Trigonal YAgSSe from first principles

The starting structure is a calculated one from the Alexandria database (agm005181065).

The geometry is from r2SCAN (our DFT code, 500 eV cutoff) under symmetry constraints. Values from the hybrid HSE06 (our DFT code), PBEsol (our DFT code) and the machine-learned potential PET-MAD-S 1.6 follow a separate relaxation.

Computing times, on virtual CPUs of a shared AMD EPYC server
Method | k-points | One run
r2SCAN (our DFT code) | 7×7×7 | 56 s on 1 CPU
r2SCAN (VASP) | 7×7×7 | not given
PBEsol (our DFT code) | 7×7×7 | 43 s on 1 CPU
r2SCAN+D3(BJ) (our DFT code) | 7×7×7 | 36 s on 1 CPU
MS1 (VASP) | 7×7×7 | not given
HSE06 (our DFT code) | 7×7×7 | 42 s on 8 CPUs
HISS (our DFT code) | 4×4×4 | 50 s on 2 CPUs
PET-MAD-S 1.6 | n/a | under 1 s on 1 CPU
One run is the wall time to compute the 8-atom cell from scratch, at fixed geometry with those k-points, plus any analysis of its bands, orbitals and charges, which differs between methods. Semilocal runs correct the energies, forces and stresses of HISS (our DFT code) for a coarse k-mesh, and a single run's time leaves them out.

The formation energy's elemental references include the S8 molecule.

The crystal is trigonal (R-3m). Its primitive cell in fractional coordinates:
a, b, c = 4.401, 4.401, 11.423 Å; α, β, γ = 101.11°, 101.11°, 60°
S 0.6971 0.6971 0.0913
S 0.3029 0.3029 0.9087
Se 0.8914 0.8914 0.6741
Se 0.1086 0.1086 0.3259
Y 0.6119 0.6119 0.8356
Y 0.3881 0.3881 0.1644
Ag 0.8097 0.8097 0.4292
Ag 0.1903 0.1903 0.5708

Y has 4 S at 2.67 to 2.85 and 3 Se at 3.11 Å.

At 0 K, PBEsol finds no imaginary vibration at the zone centre.

Band gap (eV): r2SCAN gives 1.95, HSE06 gives 2.42, PBEsol gives 1.48
Formation energy (eV/atom): r2SCAN gives −1.476, HSE06 gives −1.460, PBEsol gives −1.270, PET-MAD-S 1.6 gives −1.484
Volume per atom (Å³): r2SCAN gives 23.35, HSE06 gives 23.32, PBEsol gives 22.34, PET-MAD-S 1.6 gives 23.46
Bulk modulus (GPa): PBEsol gives 71, PET-MAD-S 1.6 gives 67
Harmonic-mean electron mass (m_e): r2SCAN gives 0.341, PBEsol gives 0.303
Harmonic-mean hole mass (m_e): r2SCAN gives 1.13, PBEsol gives 0.91

In r2SCAN the gap is indirect; the valence edge is mainly Se p and S p.